Relaxed structures: AcOCl

In AcOCl, a fraction x of the Cl atoms was replaced by Br. Every composition used one cell of 12 atoms with 4 of these sites, and the atoms and the lattice relaxed.

AcOCl (P4/nmm), relaxed in LDA (VASP):
{"group": "P4/nmm", "origin": 2, "cell": {"a": 4.174, "c": 6.964}, "sites": [["Ac", "2c", 0.25, 0.25, 0.8187], ["Cl", "2c", 0.25, 0.25, 0.3685], ["O", "2a", 0.25, 0.75, 0]]}

Ac2O2BrCl (P4mm), relaxed in LDA (VASP):
{"group": "P4mm", "cell": {"a": 4.201, "c": 7.168}, "sites": [["Ac", "1a", 0, 0, 0.8279], ["Ac", "1b", 0.5, 0.5, 0.177], ["Br", "1b", 0.5, 0.5, 0.6284], ["Cl", "1a", 0, 0, 0.3631], ["O", "2c", 0, 0.5, 0.0018]]}

AcOBr (P4/nmm), relaxed in LDA (VASP):
{"group": "P4/nmm", "origin": 2, "cell": {"a": 4.234, "c": 7.318}, "sites": [["Ac", "2c", 0.25, 0.25, 0.8308], ["Br", "2c", 0.25, 0.25, 0.3677], ["O", "2a", 0.25, 0.75, 0]]}
